Relaxed structures: BeZn4S5

In BeZn4S5, one Zn atom in 12 (site 1 of 4) was replaced by Ga or Au. All runs used one cell of 30 atoms, in which the atoms and the lattice relaxed.

BeZn4S5 (started in R3m), relaxed in HISS:
{"group": "Cm", "cell": {"a": 6.476, "b": 3.738, "c": 15.455, "beta": 98.04}, "sites": [["Be", "2a", 0.3006, 0.5, 0.4019], ["S", "2a", 0.0517, 0, 0.155], ["S", "2a", 0.1497, 0.5, 0.9491], ["S", "2a", 0.2478, 0, 0.7432], ["S", "2a", 0.3459, 0.5, 0.5379], ["S", "2a", 0.4539, 0, 0.3616], ["Zn", "2a", 0.0011, 0, 0.0032], ["Zn", "2a", 0.0991, 0.5, 0.7974], ["Zn", "2a", 0.1971, 0, 0.5915], ["Zn", "2a", 0.4031, 0, 0.2093]]}

Ga substituting for Zn (site 1 of 4) in BeZn4S5 (R3m), 1 in 12, spin-polarized, relaxed in r2SCAN:
30
Lattice="-5.6158 -3.2423 -0.0023 5.6166 -3.2437 0.0011 1.8766 1.0835 15.5058" pbc="T T T"
Zn -1.874 -3.244 0.037
Zn 1.871 -3.245 0.038
Ga -0.007 -0.004 0.13
S -1.867 -3.24 2.378
S 1.877 -3.241 2.38
S 0.007 0.004 2.654
Zn 0.005 -4.277 3.297
Zn -1.904 -1.099 3.296
Zn 1.915 -1.101 3.299
S 0.003 -4.297 5.631
S -1.889 -1.09 5.631
S 1.897 -1.092 5.633
Be -3.734 -2.156 6.244
Be 0.004 -2.168 6.251
Be 3.741 -2.157 6.252
S -3.745 -2.162 8.335
S 0.003 -2.156 8.345
S 3.751 -2.163 8.346
Zn -1.873 -3.239 9.155
Zn 1.875 -3.246 9.156
Zn 0.005 0.003 9.167
S 1.875 -3.254 11.482
S -1.88 -3.235 11.481
S 0.011 0.006 11.49
Zn -0.011 -4.314 12.305
Zn -1.86 -1.074 12.308
Zn 1.875 -1.096 12.306
S -0.043 -4.295 14.633
S -1.828 -1.055 14.639
S 1.876 -1.134 14.634

Ga substituting for Zn (site 1 of 4) in BeZn4S5 (R3m), 1 in 12, spin-polarized, relaxed in PBEsol:
30
Lattice="-5.5873 -3.2258 -0.0008 5.5877 -3.2266 0.0004 1.8641 1.0762 15.3879" pbc="T T T"
Zn -1.863 -3.226 0.049
Zn 1.863 -3.227 0.049
Ga -0.002 -0.001 0.116
S -1.861 -3.225 2.373
S 1.864 -3.226 2.373
S 0.003 0.002 2.588
Zn 0.001 -4.262 3.273
Zn -1.893 -1.093 3.273
Zn 1.898 -1.095 3.274
S 0.001 -4.282 5.592
S -1.876 -1.083 5.592
S 1.88 -1.085 5.593
Be 0.001 -2.152 6.194
Be -3.722 -2.149 6.187
Be 3.724 -2.149 6.195
S -3.728 -2.152 8.267
S 3.729 -2.153 8.279
S 0.001 -2.146 8.279
Zn -1.866 -3.223 9.085
Zn 1.863 -3.231 9.085
Zn 0.004 0.002 9.097
S -1.873 -3.219 11.398
S 1.863 -3.239 11.398
S 0.012 0.007 11.406
Zn -0.012 -4.292 12.217
Zn -1.851 -1.069 12.218
Zn 1.865 -1.091 12.217
S -0.051 -4.27 14.534
S 1.865 -1.136 14.535
S -1.811 -1.045 14.536

Ga substituting for Zn (site 1 of 4) in BeZn4S5 (R3m), 1 in 12, spin-polarized, relaxed in HSE06:
30
Lattice="-5.6409 -3.2568 -0.0051 5.6423 -3.2592 0.0026 1.8908 1.0917 15.5844" pbc="T T T"
Zn -1.884 -3.259 0.04
Zn 1.878 -3.261 0.042
Ga -0.013 -0.008 0.13
S -1.871 -3.252 2.397
S 1.89 -3.253 2.4
S 0.013 0.007 2.667
Zn 0.01 -4.297 3.324
Zn -1.905 -1.1 3.321
Zn 1.926 -1.102 3.326
S 0.007 -4.316 5.672
S -1.892 -1.093 5.67
S 1.909 -1.095 5.675
Be -3.747 -2.163 6.277
Be 0.008 -2.176 6.284
Be 3.762 -2.165 6.287
S -3.759 -2.17 8.361
S 0.007 -2.164 8.372
S 3.771 -2.171 8.375
Zn -1.878 -3.252 9.188
Zn 1.887 -3.259 9.191
Zn 0.007 0.004 9.202
S 1.886 -3.269 11.531
S -1.886 -3.248 11.529
S 0.013 0.008 11.541
Zn -0.009 -4.332 12.362
Zn -1.867 -1.078 12.37
Zn 1.886 -1.101 12.365
S -0.037 -4.313 14.705
S -1.838 -1.061 14.716
S 1.889 -1.135 14.708

Ga substituting for Zn (site 1 of 4) in BeZn4S5 (R3m), 1 in 12, spin-polarized, relaxed in HISS:
30
Lattice="-5.6104 -3.2392 -0.0059 5.6119 -3.2417 0.003 1.8823 1.0868 15.4941" pbc="T T T"
Zn -1.873 -3.242 0.036
Zn 1.868 -3.243 0.039
Ga -0.013 -0.008 0.126
S -1.86 -3.234 2.379
S 1.881 -3.235 2.382
S 0.014 0.008 2.66
Zn 0.01 -4.272 3.299
Zn -1.895 -1.094 3.296
Zn 1.917 -1.097 3.302
S 0.008 -4.29 5.633
S -1.883 -1.087 5.631
S 1.9 -1.09 5.636
Be -3.726 -2.151 6.239
Be 0.008 -2.164 6.247
Be 3.742 -2.153 6.25
S -3.737 -2.158 8.321
S 0.008 -2.152 8.331
S 3.752 -2.159 8.334
Zn -1.866 -3.234 9.138
Zn 1.878 -3.241 9.141
Zn 0.008 0.005 9.153
S -1.875 -3.23 11.465
S 1.877 -3.25 11.468
S 0.013 0.007 11.477
Zn -0.007 -4.309 12.29
Zn -1.857 -1.072 12.298
Zn 1.877 -1.093 12.293
S -0.035 -4.289 14.618
S -1.827 -1.055 14.629
S 1.88 -1.128 14.621

Au substituting for Zn (site 1 of 4) in BeZn4S5 (R3m), 1 in 12, relaxed in r2SCAN:
30
Lattice="-5.6099 -3.2389 -0.0001 5.6098 -3.2388 0 1.8701 1.0797 15.4465" pbc="T T T"
Zn -1.87 -3.239 0.06
Zn 1.87 -3.239 0.06
Au 0.002 0.001 0.111
S -1.87 -3.239 2.384
S 1.87 -3.239 2.384
S 0 0 2.539
Zn 0 -4.301 3.263
Zn -1.884 -1.088 3.263
Zn 1.885 -1.089 3.263
S 0 -4.305 5.601
S -1.881 -1.086 5.601
S 1.882 -1.087 5.601
Be -3.736 -2.157 6.214
Be 0 -2.163 6.219
Be 3.737 -2.157 6.219
S -3.742 -2.16 8.306
S 0 -2.157 8.314
S 3.742 -2.16 8.314
Zn -1.873 -3.237 9.129
Zn 1.87 -3.242 9.129
Zn 0.003 0.002 9.134
S 1.87 -3.252 11.453
S -1.882 -3.232 11.453
S 0.012 0.007 11.456
Zn -0.013 -4.31 12.284
Zn -1.858 -1.073 12.284
Zn 1.87 -1.095 12.284
S -0.072 -4.277 14.598
S 1.87 -1.163 14.598
S -1.797 -1.038 14.597

Au substituting for Zn (site 1 of 4) in BeZn4S5 (R3m), 1 in 12, relaxed in PBEsol:
30
Lattice="-5.574 -3.2182 0 5.574 -3.2181 0 1.858 1.0727 15.3461" pbc="T T T"
Zn -1.858 -3.218 0.062
Zn 1.858 -3.218 0.062
Au 0.001 0.001 0.103
S -1.858 -3.218 2.373
S 1.858 -3.219 2.373
S 0 0 2.509
Zn -0.001 -4.276 3.244
Zn -1.87 -1.08 3.244
Zn 1.871 -1.081 3.244
S -0.001 -4.279 5.57
S -1.868 -1.078 5.57
S 1.868 -1.079 5.57
Be -3.715 -2.145 6.165
Be 0 -2.147 6.17
Be 3.715 -2.145 6.17
S -3.718 -2.147 8.248
S 0 -2.143 8.256
S 3.718 -2.147 8.256
Zn -1.861 -3.216 9.069
Zn 1.858 -3.222 9.069
Zn 0.003 0.002 9.075
S -1.871 -3.211 11.378
S 1.858 -3.233 11.378
S 0.013 0.007 11.382
Zn -0.015 -4.282 12.208
Zn -1.845 -1.065 12.207
Zn 1.859 -1.09 12.208
S -0.067 -4.252 14.507
S 1.858 -1.15 14.507
S -1.791 -1.034 14.506

Au substituting for Zn (site 1 of 4) in BeZn4S5 (R3m), 1 in 12, relaxed in HSE06:
30
Lattice="-5.6336 -3.2526 -0.0001 5.6336 -3.2525 0.0001 1.8781 1.0843 15.5258" pbc="T T T"
Zn -1.878 -3.252 0.083
Zn 1.878 -3.253 0.083
Au -0.001 -0.001 0.074
S -1.878 -3.252 2.412
S 1.878 -3.253 2.412
S 0 0 2.529
Zn 0 -4.331 3.29
Zn -1.883 -1.087 3.291
Zn 1.883 -1.088 3.29
S -0.001 -4.325 5.642
S -1.887 -1.089 5.642
S 1.887 -1.09 5.642
Be -3.752 -2.166 6.249
Be 0 -2.172 6.253
Be 3.752 -2.166 6.253
S -3.757 -2.169 8.335
S 0 -2.167 8.342
S 3.757 -2.169 8.342
Zn -1.88 -3.251 9.165
Zn 1.878 -3.255 9.165
Zn 0.003 0.002 9.169
S 1.878 -3.266 11.505
S -1.889 -3.246 11.505
S 0.012 0.007 11.508
Zn -0.013 -4.328 12.343
Zn -1.864 -1.076 12.344
Zn 1.879 -1.1 12.343
S -0.07 -4.295 14.677
S 1.879 -1.165 14.677
S -1.808 -1.044 14.677
